Relaxed structures: TaRh6Pt5

Films of TaRh6Pt5 with (010) faces were cut to different thicknesses. Each has the bulk's composition, and bare surfaces. Indices refer to the conventional cell of the ordered crystal (Cmmm). On the tetragonal axes of the simpler crystal in which Ta and Pt aren't told apart, (010) is of the type {110}. The in-plane lattice was held at the bulk's, and all atoms relaxed.

TaRh6Pt5 (Cmmm), relaxed in PBEsol:
{"group": "Cmmm", "cell": {"a": 3.873, "b": 11.583, "c": 7.692}, "sites": [["Pt", "2d", 0, 0, 0.5], ["Pt", "4i", 0, 0.3376, 0], ["Pt", "4j", 0, 0.3361, 0.5], ["Rh", "4l", 0, 0.5, 0.2457], ["Rh", "8n", 0, 0.1664, 0.2465], ["Ta", "2a", 0, 0, 0]]}

The (010) surface of TaRh6Pt5 (Cmmm), 5.8 Å film, relaxed in r2SCAN:
12
Lattice="7.7363 0 0 0 3.8944 0 0 0 16.8555" pbc="T T F"
Pt 0 0 6.578
Pt 3.868 0 6.58
Rh 1.919 1.947 6.587
Rh 5.817 1.947 6.587
Rh 1.926 0 8.428
Rh 5.811 0 8.428
Ta 0 1.947 8.428
Pt 3.868 1.947 8.428
Pt 0 0 10.278
Pt 3.868 0 10.276
Rh 1.919 1.947 10.269
Rh 5.817 1.947 10.269

The (010) surface of TaRh6Pt5 (Cmmm), 5.8 Å film, relaxed in PBEsol:
12
Lattice="7.6923 0 0 0 3.8731 0 0 0 16.8555" pbc="T T F"
Pt 0 0 6.584
Pt 3.846 0 6.584
Rh 1.912 1.937 6.591
Rh 5.78 1.937 6.591
Rh 1.921 0 8.428
Rh 5.771 0 8.428
Ta 0 1.937 8.428
Pt 3.846 1.937 8.428
Pt 0 0 10.272
Pt 3.846 0 10.272
Rh 1.912 1.937 10.264
Rh 5.78 1.937 10.264

The (010) surface of TaRh6Pt5 (Cmmm), 11.6 Å film, relaxed in r2SCAN:
24
Lattice="7.7363 0 0 0 3.8944 0 0 0 22.6467" pbc="T T F"
Pt 0 0 6.523
Pt 3.868 0 6.611
Rh 1.943 1.947 6.57
Rh 5.793 1.947 6.57
Ta 0 1.947 8.339
Rh 1.911 0 8.417
Rh 5.826 0 8.417
Pt 3.868 1.947 8.472
Pt 0 0 10.284
Rh 1.88 1.947 10.339
Rh 5.856 1.947 10.339
Pt 3.868 0 10.35
Rh 1.88 0 12.308
Rh 5.856 0 12.308
Pt 3.868 1.947 12.297
Pt 0 1.947 12.363
Pt 3.868 0 14.175
Rh 1.911 1.947 14.23
Rh 5.826 1.947 14.23
Ta 0 0 14.308
Pt 3.868 1.947 16.036
Rh 1.943 0 16.076
Rh 5.793 0 16.076
Pt 0 1.947 16.123

The (010) surface of TaRh6Pt5 (Cmmm), 11.6 Å film, relaxed in PBEsol:
24
Lattice="7.6923 0 0 0 3.8731 0 0 0 22.6467" pbc="T T F"
Pt 0 0 6.551
Pt 3.846 0 6.623
Rh 1.934 1.937 6.592
Rh 5.759 1.937 6.592
Rh 1.908 0 8.43
Rh 5.784 0 8.43
Ta 0 1.937 8.362
Pt 3.846 1.937 8.477
Pt 0 0 10.295
Rh 1.878 1.937 10.348
Rh 5.814 1.937 10.348
Pt 3.846 0 10.354
Rh 1.878 0 12.299
Rh 5.814 0 12.299
Pt 3.846 1.937 12.292
Pt 0 1.937 12.352
Pt 3.846 0 14.17
Rh 1.908 1.937 14.217
Rh 5.784 1.937 14.217
Ta 0 0 14.284
Pt 3.846 1.937 16.024
Rh 1.934 0 16.055
Rh 5.759 0 16.055
Pt 0 1.937 16.096

The (010) surface of TaRh6Pt5 (Cmmm), 17.4 Å film, relaxed in r2SCAN:
36
Lattice="7.7363 0 0 0 3.8944 0 0 0 28.438" pbc="T T F"
Pt 0 0 6.51
Pt 3.868 0 6.595
Rh 1.936 1.947 6.557
Rh 5.8 1.947 6.557
Ta 0 1.947 8.331
Rh 1.907 0 8.4
Rh 5.83 0 8.4
Pt 3.868 1.947 8.452
Pt 0 0 10.27
Pt 3.868 0 10.331
Rh 1.884 1.947 10.327
Rh 5.852 1.947 10.327
Rh 1.9 0 12.289
Rh 5.836 0 12.289
Pt 0 1.947 12.333
Pt 3.868 1.947 12.309
Ta 0 0 14.219
Pt 3.868 0 14.219
Rh 1.896 1.947 14.219
Rh 5.84 1.947 14.219
Rh 1.9 0 16.149
Rh 5.836 0 16.149
Pt 0 1.947 16.105
Pt 3.868 1.947 16.129
Pt 3.868 0 18.107
Rh 1.884 1.947 18.111
Rh 5.852 1.947 18.111
Pt 0 0 18.168
Rh 1.907 0 20.038
Rh 5.83 0 20.038
Pt 3.868 1.947 19.986
Ta 0 1.947 20.107
Pt 3.868 0 21.843
Pt 0 0 21.928
Rh 1.936 1.947 21.881
Rh 5.8 1.947 21.881

The (010) surface of TaRh6Pt5 (Cmmm), 17.4 Å film, relaxed in PBEsol:
36
Lattice="7.6923 0 0 0 3.8731 0 0 0 28.438" pbc="T T F"
Pt 0 0 6.552
Pt 3.846 0 6.623
Rh 1.929 1.937 6.593
Rh 5.764 1.937 6.593
Rh 1.904 0 8.429
Rh 5.788 0 8.429
Ta 0 1.937 8.368
Pt 3.846 1.937 8.474
Pt 0 0 10.296
Pt 3.846 0 10.352
Rh 1.881 1.937 10.352
Rh 5.811 1.937 10.352
Rh 1.894 0 12.295
Rh 5.798 0 12.295
Pt 0 1.937 12.34
Pt 3.846 1.937 12.315
Ta 0 0 14.219
Pt 3.846 0 14.219
Rh 1.894 1.937 14.219
Rh 5.799 1.937 14.219
Rh 1.894 0 16.143
Rh 5.798 0 16.143
Pt 0 1.937 16.098
Pt 3.846 1.937 16.123
Pt 0 0 18.142
Pt 3.846 0 18.086
Rh 1.881 1.937 18.086
Rh 5.811 1.937 18.086
Rh 1.904 0 20.009
Rh 5.788 0 20.009
Pt 3.846 1.937 19.964
Ta 0 1.937 20.07
Pt 3.846 0 21.814
Rh 1.929 1.937 21.845
Rh 5.764 1.937 21.845
Pt 0 0 21.886
